Relaxed structures: LiTaO3

In LiTaO3, one Ta atom in 14 was replaced by Sb or Au. All runs used one cell of 70 atoms, in which the atoms and the lattice relaxed.

Sb substituting for Ta in LiTaO3 (R3c), 1 in 14, relaxed in HSE06:
{"group": "R3", "cell": {"a": 13.591, "c": 13.762}, "sites": [["Li", "3a", 0, 0, 0.5017], ["Li", "3a", 0, 0, 0.9963], ["Li", "9b", 0.047, 0.8082, 0.6693], ["Li", "9b", 0.0487, 0.8088, 0.1692], ["Li", "9b", 0.1427, 0.429, 0.5017], ["Li", "9b", 0.1437, 0.4299, 0.0001], ["O", "9b", 0.0024, 0.3517, 0.2893], ["O", "9b", 0.0204, 0.6776, 0.4553], ["O", "9b", 0.0301, 0.1277, 0.6223], ["O", "9b", 0.0372, 0.4858, 0.4553], ["O", "9b", 0.038, 0.4569, 0.789], ["O", "9b", 0.0503, 0.1611, 0.9549], ["O", "9b", 0.0623, 0.1411, 0.2886], ["O", "9b", 0.067, 0.4853, 0.1221], ["O", "9b", 0.1249, 0.7465, 0.9555], ["O", "9b", 0.1324, 0.0762, 0.1234], ["O", "9b", 0.1331, 0.1049, 0.789], ["O", "9b", 0.1459, 0.7805, 0.2887], ["O", "9b", 0.1584, 0.7585, 0.6231], ["O", "9b", 0.1623, 0.1048, 0.4562], ["Sb", "3a", 0, 0, 0.215], ["Ta", "3a", 0, 0, 0.7197], ["Ta", "9b", 0.0472, 0.8085, 0.8856], ["Ta", "9b", 0.0479, 0.8116, 0.385], ["Ta", "9b", 0.1419, 0.4287, 0.7191], ["Ta", "9b", 0.1431, 0.4293, 0.2195]]}

Sb substituting for Ta in LiTaO3 (R3c), 1 in 14, relaxed in PBEsol:
{"group": "R3", "cell": {"a": 13.599, "c": 13.755}, "sites": [["Li", "3a", 0, 0, 0.502], ["Li", "3a", 0, 0, 0.9963], ["Li", "9b", 0.047, 0.8083, 0.6693], ["Li", "9b", 0.049, 0.8084, 0.1691], ["Li", "9b", 0.1427, 0.429, 0.5019], ["Li", "9b", 0.1433, 0.4291, 0.0008], ["O", "9b", 0.0022, 0.3512, 0.2894], ["O", "9b", 0.02, 0.6772, 0.4553], ["O", "9b", 0.0306, 0.1279, 0.6223], ["O", "9b", 0.0378, 0.486, 0.4553], ["O", "9b", 0.0379, 0.4572, 0.789], ["O", "9b", 0.05, 0.1608, 0.9549], ["O", "9b", 0.0618, 0.1423, 0.2888], ["O", "9b", 0.0664, 0.4848, 0.1223], ["O", "9b", 0.1253, 0.7467, 0.9557], ["O", "9b", 0.133, 0.0778, 0.1229], ["O", "9b", 0.1336, 0.1048, 0.7891], ["O", "9b", 0.1456, 0.78, 0.2888], ["O", "9b", 0.1582, 0.7589, 0.6231], ["O", "9b", 0.162, 0.1046, 0.4563], ["Sb", "3a", 0, 0, 0.2152], ["Ta", "3a", 0, 0, 0.7194], ["Ta", "9b", 0.0473, 0.8086, 0.8853], ["Ta", "9b", 0.048, 0.8116, 0.3847], ["Ta", "9b", 0.142, 0.4287, 0.7187], ["Ta", "9b", 0.1431, 0.4293, 0.2192]]}

Sb substituting for Ta in LiTaO3 (R3c), 1 in 14, relaxed in r2SCAN:
{"group": "R3", "cell": {"a": 13.588, "c": 13.779}, "sites": [["Li", "3a", 0, 0, 0.5023], ["Li", "3a", 0, 0, 0.9969], ["Li", "9b", 0.047, 0.8082, 0.6698], ["Li", "9b", 0.0487, 0.8087, 0.1697], ["Li", "9b", 0.1427, 0.429, 0.5023], ["Li", "9b", 0.1436, 0.4296, 0.0009], ["O", "9b", 0.0021, 0.3507, 0.2891], ["O", "9b", 0.0196, 0.677, 0.455], ["O", "9b", 0.0311, 0.1283, 0.6221], ["O", "9b", 0.0379, 0.4856, 0.4551], ["O", "9b", 0.0381, 0.4577, 0.7887], ["O", "9b", 0.0499, 0.1603, 0.9546], ["O", "9b", 0.0618, 0.1418, 0.2884], ["O", "9b", 0.0661, 0.4846, 0.1219], ["O", "9b", 0.1257, 0.7471, 0.9553], ["O", "9b", 0.1326, 0.0772, 0.1231], ["O", "9b", 0.1338, 0.1046, 0.7887], ["O", "9b", 0.1456, 0.7796, 0.2885], ["O", "9b", 0.1579, 0.759, 0.6229], ["O", "9b", 0.1614, 0.1042, 0.456], ["Sb", "3a", 0, 0, 0.2151], ["Ta", "3a", 0, 0, 0.7199], ["Ta", "9b", 0.0472, 0.8084, 0.8857], ["Ta", "9b", 0.0479, 0.8117, 0.3851], ["Ta", "9b", 0.1419, 0.4287, 0.7192], ["Ta", "9b", 0.1431, 0.4293, 0.2196]]}

Sb substituting for Ta in LiTaO3 (R3c), 1 in 14, relaxed in r2SCAN+D3(BJ)-ATM:
{"group": "R3", "cell": {"a": 13.545, "c": 13.752}, "sites": [["Li", "3a", 0, 0, 0.5027], ["Li", "3a", 0, 0, 0.9974], ["Li", "9b", 0.047, 0.8083, 0.67], ["Li", "9b", 0.0487, 0.8087, 0.1699], ["Li", "9b", 0.1427, 0.429, 0.5026], ["Li", "9b", 0.1435, 0.4295, 0.0013], ["O", "9b", 0.0017, 0.35, 0.289], ["O", "9b", 0.0188, 0.6764, 0.4549], ["O", "9b", 0.0318, 0.1286, 0.622], ["O", "9b", 0.0381, 0.4584, 0.7886], ["O", "9b", 0.0385, 0.4855, 0.455], ["O", "9b", 0.0495, 0.1596, 0.9546], ["O", "9b", 0.0614, 0.1421, 0.2883], ["O", "9b", 0.0654, 0.484, 0.1218], ["O", "9b", 0.1265, 0.7474, 0.9552], ["O", "9b", 0.1327, 0.0779, 0.123], ["O", "9b", 0.1344, 0.1046, 0.7886], ["O", "9b", 0.1452, 0.7788, 0.2884], ["O", "9b", 0.1575, 0.7594, 0.6228], ["O", "9b", 0.1607, 0.1036, 0.4559], ["Sb", "3a", 0, 0, 0.2151], ["Ta", "3a", 0, 0, 0.7198], ["Ta", "9b", 0.0472, 0.8084, 0.8857], ["Ta", "9b", 0.0479, 0.8117, 0.3851], ["Ta", "9b", 0.1419, 0.4287, 0.7191], ["Ta", "9b", 0.1431, 0.4293, 0.2196]]}

Au substituting for Ta in LiTaO3 (R3c), 1 in 14, relaxed in HSE06:
{"group": "R3", "cell": {"a": 13.583, "c": 13.75}, "sites": [["Au", "3a", 0, 0, 0.7884], ["Li", "3a", 0, 0, 0.0009], ["Li", "3a", 0, 0, 0.5008], ["Li", "9b", 0.0469, 0.2375, 0.1654], ["Li", "9b", 0.0481, 0.2361, 0.6687], ["Li", "9b", 0.141, 0.7134, 0.9972], ["Li", "9b", 0.1443, 0.7156, 0.4961], ["O", "9b", 0.0087, 0.6552, 0.8778], ["O", "9b", 0.018, 0.3353, 0.0439], ["O", "9b", 0.0285, 0.8952, 0.211], ["O", "9b", 0.0314, 0.552, 0.0444], ["O", "9b", 0.0451, 0.5869, 0.3778], ["O", "9b", 0.055, 0.9216, 0.8767], ["O", "9b", 0.0576, 0.8953, 0.5432], ["O", "9b", 0.0667, 0.575, 0.7097], ["O", "9b", 0.124, 0.3719, 0.5438], ["O", "9b", 0.1281, 0.0303, 0.3774], ["O", "9b", 0.1402, 0.0604, 0.7108], ["O", "9b", 0.1517, 0.4003, 0.2115], ["O", "9b", 0.1527, 0.3708, 0.8781], ["O", "9b", 0.1611, 0.0504, 0.0451], ["Ta", "3a", 0, 0, 0.2803], ["Ta", "9b", 0.0461, 0.2381, 0.9478], ["Ta", "9b", 0.0469, 0.2372, 0.4473], ["Ta", "9b", 0.1418, 0.7139, 0.7812], ["Ta", "9b", 0.1452, 0.7141, 0.2818]]}

Au substituting for Ta in LiTaO3 (R3c), 1 in 14, relaxed in PBEsol:
{"group": "R3", "cell": {"a": 13.592, "c": 13.74}, "sites": [["Au", "3a", 0, 0, 0.7883], ["Li", "3a", 0, 0, 0.0011], ["Li", "3a", 0, 0, 0.5002], ["Li", "9b", 0.0466, 0.2373, 0.1653], ["Li", "9b", 0.0487, 0.237, 0.6676], ["Li", "9b", 0.141, 0.7134, 0.9972], ["Li", "9b", 0.1434, 0.7158, 0.4966], ["O", "9b", 0.0087, 0.6555, 0.8777], ["O", "9b", 0.0173, 0.3351, 0.0437], ["O", "9b", 0.0291, 0.8953, 0.211], ["O", "9b", 0.0317, 0.5526, 0.0443], ["O", "9b", 0.0454, 0.5868, 0.3776], ["O", "9b", 0.0543, 0.9203, 0.8772], ["O", "9b", 0.0577, 0.8955, 0.543], ["O", "9b", 0.0664, 0.5749, 0.7094], ["O", "9b", 0.1244, 0.3719, 0.5437], ["O", "9b", 0.1282, 0.031, 0.3774], ["O", "9b", 0.1411, 0.0602, 0.71], ["O", "9b", 0.1509, 0.3995, 0.2113], ["O", "9b", 0.1529, 0.3714, 0.8782], ["O", "9b", 0.1608, 0.05, 0.0453], ["Ta", "3a", 0, 0, 0.2806], ["Ta", "9b", 0.0461, 0.238, 0.9483], ["Ta", "9b", 0.0468, 0.237, 0.4476], ["Ta", "9b", 0.1418, 0.714, 0.7818], ["Ta", "9b", 0.1456, 0.7144, 0.2824]]}

Au substituting for Ta in LiTaO3 (R3c), 1 in 14, relaxed in r2SCAN:
{"group": "R3", "cell": {"a": 13.583, "c": 13.772}, "sites": [["Au", "3a", 0, 0, 0.2117], ["Li", "3a", 0, 0, 0.5002], ["Li", "3a", 0, 0, 0], ["Li", "9b", 0.0468, 0.8077, 0.67], ["Li", "9b", 0.0491, 0.8107, 0.1711], ["Li", "9b", 0.1428, 0.4293, 0.5019], ["Li", "9b", 0.1451, 0.4299, 0.9993], ["O", "9b", 0.0017, 0.3503, 0.2892], ["O", "9b", 0.0192, 0.6773, 0.4553], ["O", "9b", 0.0313, 0.1285, 0.6223], ["O", "9b", 0.0383, 0.4859, 0.4549], ["O", "9b", 0.0386, 0.4581, 0.7892], ["O", "9b", 0.05, 0.1604, 0.9545], ["O", "9b", 0.0603, 0.1418, 0.2893], ["O", "9b", 0.0659, 0.4843, 0.1218], ["O", "9b", 0.1257, 0.7469, 0.9554], ["O", "9b", 0.134, 0.1046, 0.7887], ["O", "9b", 0.1342, 0.0801, 0.1222], ["O", "9b", 0.1457, 0.7803, 0.2888], ["O", "9b", 0.1578, 0.7587, 0.6233], ["O", "9b", 0.1616, 0.104, 0.4565], ["Ta", "3a", 0, 0, 0.7199], ["Ta", "9b", 0.0473, 0.8085, 0.8856], ["Ta", "9b", 0.0475, 0.8119, 0.385], ["Ta", "9b", 0.1411, 0.4283, 0.7189], ["Ta", "9b", 0.1432, 0.4296, 0.2196]]}

Au substituting for Ta in LiTaO3 (R3c), 1 in 14, relaxed in r2SCAN+D3(BJ)-ATM:
{"group": "R3", "cell": {"a": 13.541, "c": 13.745}, "sites": [["Au", "3a", 0, 0, 0.2116], ["Li", "3a", 0, 0, 0.0003], ["Li", "3a", 0, 0, 0.5007], ["Li", "9b", 0.0468, 0.8078, 0.6703], ["Li", "9b", 0.049, 0.8106, 0.1714], ["Li", "9b", 0.1427, 0.4292, 0.5022], ["Li", "9b", 0.145, 0.4298, 0.9998], ["O", "9b", 0.0013, 0.3496, 0.2891], ["O", "9b", 0.0185, 0.6767, 0.4552], ["O", "9b", 0.0321, 0.1289, 0.6222], ["O", "9b", 0.0387, 0.4587, 0.7891], ["O", "9b", 0.0389, 0.4858, 0.4548], ["O", "9b", 0.0496, 0.1596, 0.9544], ["O", "9b", 0.0599, 0.142, 0.2891], ["O", "9b", 0.0652, 0.4837, 0.1217], ["O", "9b", 0.1264, 0.7473, 0.9553], ["O", "9b", 0.1343, 0.0807, 0.1222], ["O", "9b", 0.1346, 0.1045, 0.7886], ["O", "9b", 0.1454, 0.7795, 0.2887], ["O", "9b", 0.1575, 0.7591, 0.6232], ["O", "9b", 0.1609, 0.1034, 0.4564], ["Ta", "3a", 0, 0, 0.7199], ["Ta", "9b", 0.0473, 0.8085, 0.8855], ["Ta", "9b", 0.0475, 0.8119, 0.3849], ["Ta", "9b", 0.1411, 0.4284, 0.7188], ["Ta", "9b", 0.1432, 0.4296, 0.2195]]}
